Relaxed structures: NaCdPO4

Biaxial strain was applied to NaCdPO4 in the (100) plane. Positive strain is tensile. The atoms and the rest of the lattice relaxed, so that the only stress is the imposed one.

NaCdPO4 (I-4), relaxed in LDA (SIESTA):
{"group": "I-4", "cell": {"a": 5.257, "c": 7.432}, "sites": [["Cd", "2b", 0, 0, 0.5], ["Na", "2a", 0, 0, 0], ["O", "8g", 0.1689, 0.3192, 0.6355], ["P", "2d", 0, 0.5, 0.75]]}

NaCdPO4 (I-4), -3% biaxial strain in the (100) plane, relaxed in r2SCAN (our DFT code):
{"group": "C2", "cell": {"a": 7.5, "b": 7.396, "c": 5.158, "beta": 133.1}, "sites": [["Cd", "2a", 0, 0.5121, 0], ["Na", "2a", 0, 0.9881, 0], ["O", "4c", 0.1616, 0.3653, 0.4803], ["O", "4c", 0.174, 0.1347, 0.8404], ["P", "2b", 0, 0.2499, 0.5]]}

NaCdPO4 (I-4), -3% biaxial strain in the (100) plane, relaxed in PBEsol (our DFT code):
{"group": "C2", "cell": {"a": 7.485, "b": 7.443, "c": 5.151, "beta": 133.08}, "sites": [["Cd", "2a", 0, 0.5116, 0], ["Na", "2a", 0, 0.9882, 0], ["O", "4c", 0.1617, 0.3649, 0.4775], ["O", "4c", 0.1767, 0.1352, 0.8428], ["P", "2b", 0, 0.25, 0.5]]}

NaCdPO4 (I-4), -3% biaxial strain in the (100) plane, relaxed in LDA (SIESTA):
{"group": "C2", "cell": {"a": 7.415, "b": 7.21, "c": 5.099, "beta": 133.02}, "sites": [["Cd", "2a", 0, 0.5121, 0], ["Na", "2a", 0, 0.9872, 0], ["O", "4c", 0.1685, 0.3668, 0.485], ["O", "4c", 0.1763, 0.1336, 0.8497], ["P", "2b", 0, 0.25, 0.5]]}

NaCdPO4 (I-4), -1.5% biaxial strain in the (100) plane, relaxed in r2SCAN (our DFT code):
{"group": "C2", "cell": {"a": 7.512, "b": 7.511, "c": 5.238, "beta": 134.04}, "sites": [["Cd", "2a", 0, 0.506, 0], ["Na", "2a", 0, 0.9941, 0], ["O", "4c", 0.1615, 0.3641, 0.4816], ["O", "4c", 0.1762, 0.1358, 0.8402], ["P", "2b", 0, 0.2499, 0.5]]}

NaCdPO4 (I-4), -1.5% biaxial strain in the (100) plane, relaxed in PBEsol (our DFT code):
{"group": "C2", "cell": {"a": 7.499, "b": 7.558, "c": 5.23, "beta": 134.04}, "sites": [["Cd", "2a", 0, 0.5058, 0], ["Na", "2a", 0, 0.9942, 0], ["O", "4c", 0.1614, 0.3638, 0.4786], ["O", "4c", 0.179, 0.1362, 0.8427], ["P", "2b", 0, 0.25, 0.5]]}

NaCdPO4 (I-4), -1.5% biaxial strain in the (100) plane, relaxed in LDA (SIESTA):
{"group": "C2", "cell": {"a": 7.427, "b": 7.322, "c": 5.178, "beta": 134.0}, "sites": [["Cd", "2a", 0, 0.5061, 0], ["Na", "2a", 0, 0.9935, 0], ["O", "4c", 0.1686, 0.3656, 0.4865], ["O", "4c", 0.1784, 0.1346, 0.8495], ["P", "2b", 0, 0.25, 0.5]]}

NaCdPO4 (I-4), +1.5% biaxial strain in the (100) plane, relaxed in r2SCAN (our DFT code):
{"group": "C2", "cell": {"a": 7.506, "b": 7.739, "c": 5.231, "beta": 134.02}, "sites": [["Cd", "2a", 0, 0.4942, 0], ["Na", "2a", 0, 0.0056, 0], ["O", "4c", 0.1591, 0.638, 0.4776], ["O", "4c", 0.1776, 0.8621, 0.8392], ["P", "2b", 0, 0.7501, 0.5]]}

NaCdPO4 (I-4), +1.5% biaxial strain in the (100) plane, relaxed in PBEsol (our DFT code):
{"group": "C2", "cell": {"a": 7.494, "b": 7.788, "c": 5.224, "beta": 134.01}, "sites": [["Cd", "2a", 0, 0.4945, 0], ["Na", "2a", 0, 0.0054, 0], ["O", "4c", 0.1588, 0.6383, 0.4744], ["O", "4c", 0.1804, 0.8618, 0.8415], ["P", "2b", 0, 0.75, 0.5]]}

NaCdPO4 (I-4), +1.5% biaxial strain in the (100) plane, relaxed in LDA (SIESTA):
{"group": "C2", "cell": {"a": 7.415, "b": 7.545, "c": 5.164, "beta": 133.98}, "sites": [["Cd", "2a", 0, 0.4938, 0], ["Na", "2a", 0, 0.0062, 0], ["O", "4c", 0.1667, 0.6364, 0.4833], ["O", "4c", 0.1795, 0.8636, 0.8489], ["P", "2b", 0, 0.75, 0.5]]}

NaCdPO4 (I-4), +3% biaxial strain in the (100) plane, relaxed in r2SCAN (our DFT code):
{"group": "C2", "cell": {"a": 7.49, "b": 7.854, "c": 5.138, "beta": 133.01}, "sites": [["Cd", "2a", 0, 0.4888, 0], ["Na", "2a", 0, 0.0108, 0], ["O", "4c", 0.1567, 0.639, 0.4721], ["O", "4c", 0.1766, 0.8612, 0.8382], ["P", "2b", 0, 0.7501, 0.5]]}

NaCdPO4 (I-4), +3% biaxial strain in the (100) plane, relaxed in PBEsol (our DFT code):
{"group": "C2", "cell": {"a": 7.479, "b": 7.903, "c": 5.135, "beta": 133.0}, "sites": [["Cd", "2a", 0, 0.4894, 0], ["Na", "2a", 0, 0.0104, 0], ["O", "4c", 0.1563, 0.6392, 0.4688], ["O", "4c", 0.1794, 0.8609, 0.8402], ["P", "2b", 0, 0.75, 0.5]]}

NaCdPO4 (I-4), +3% biaxial strain in the (100) plane, relaxed in LDA (SIESTA):
{"group": "C2", "cell": {"a": 7.394, "b": 7.656, "c": 5.063, "beta": 132.92}, "sites": [["Cd", "2a", 0, 0.4878, 0], ["Na", "2a", 0, 0.0121, 0], ["O", "4c", 0.1645, 0.6373, 0.4782], ["O", "4c", 0.1784, 0.8627, 0.8484], ["P", "2b", 0, 0.75, 0.5]]}

NaCdPO4 (I-4), +3% biaxial strain in the (100) plane, other dimensions held, relaxed in r2SCAN (our DFT code):
{"group": "C2", "cell": {"a": 7.634, "b": 7.854, "c": 5.318, "beta": 134.15}, "sites": [["Cd", "2a", 0, 0.5051, 0], ["Na", "2a", 0, 0.9961, 0], ["O", "4c", 0.1521, 0.3613, 0.8341], ["O", "4c", 0.1787, 0.1382, 0.5242], ["P", "2b", 0, 0.2498, 0.5]]}

NaCdPO4 (I-4), +3% biaxial strain in the (100) plane, other dimensions held, relaxed in PBEsol (our DFT code):
{"group": "C2", "cell": {"a": 7.623, "b": 7.903, "c": 5.31, "beta": 134.15}, "sites": [["Cd", "2a", 0, 0.5049, 0], ["Na", "2a", 0, 0.9963, 0], ["O", "4c", 0.1516, 0.361, 0.8365], ["O", "4c", 0.1816, 0.1385, 0.5277], ["P", "2b", 0, 0.2498, 0.5]]}

NaCdPO4 (I-4), +3% biaxial strain in the (100) plane, other dimensions held, relaxed in LDA (SIESTA):
{"group": "C2", "cell": {"a": 7.547, "b": 7.656, "c": 5.257, "beta": 134.15}, "sites": [["Cd", "2a", 0, 0.5052, 0], ["Na", "2a", 0, 0.9957, 0], ["O", "4c", 0.1599, 0.3633, 0.8432], ["O", "4c", 0.1803, 0.1363, 0.518], ["P", "2b", 0, 0.2498, 0.5]]}
